Relaxed structures: AuCu

Films of AuCu with (110) faces were cut to different thicknesses. Each has the bulk's composition, and bare surfaces. The in-plane lattice was held at the bulk's, and all atoms relaxed.

The (110) surface of AuCu (P4/mmm), 4.0 Å film, relaxed in PBEsol (VASP):
4
Lattice="3.5651 0 0 0 3.9936 0 0 0 14.9969" pbc="T T F"
Au 0 1.997 6.444
Cu 1.783 0 6.642
Cu 1.783 1.997 8.355
Au 0 0 8.553

The (110) surface of AuCu (P4/mmm), 8.0 Å film, relaxed in PBEsol (VASP):
8
Lattice="3.5651 0 0 0 3.9936 0 0 0 18.9906" pbc="T T F"
Au 0 1.997 6.495
Cu 1.783 0 6.575
Au 0 0 8.504
Cu 1.783 1.997 8.465
Cu 1.783 0 10.526
Au 0 1.997 10.487
Cu 1.783 1.997 12.416
Au 0 0 12.496

The (110) surface of AuCu (P4/mmm), 12.0 Å film, relaxed in PBEsol (VASP):
12
Lattice="3.5651 0 0 0 3.9936 0 0 0 22.9843" pbc="T T F"
Au 0 1.997 6.486
Cu 1.783 0 6.559
Au 0 0 8.497
Cu 1.783 1.997 8.457
Cu 1.783 0 10.484
Au 0 1.997 10.49
Au 0 0 12.494
Cu 1.783 1.997 12.5
Cu 1.783 0 14.527
Au 0 1.997 14.488
Cu 1.783 1.997 16.425
Au 0 0 16.498

The (110) surface of AuCu (P4/mmm), 16.0 Å film, relaxed in PBEsol (VASP):
16
Lattice="3.5651 0 0 0 3.9936 0 0 0 26.978" pbc="T T F"
Au 0 1.997 6.492
Cu 1.783 0 6.566
Au 0 0 8.501
Cu 1.783 1.997 8.458
Cu 1.783 0 10.479
Au 0 1.997 10.488
Au 0 0 12.489
Cu 1.783 1.997 12.487
Cu 1.783 0 14.491
Au 0 1.997 14.489
Au 0 0 16.49
Cu 1.783 1.997 16.499
Cu 1.783 0 18.52
Au 0 1.997 18.477
Cu 1.783 1.997 20.413
Au 0 0 20.486
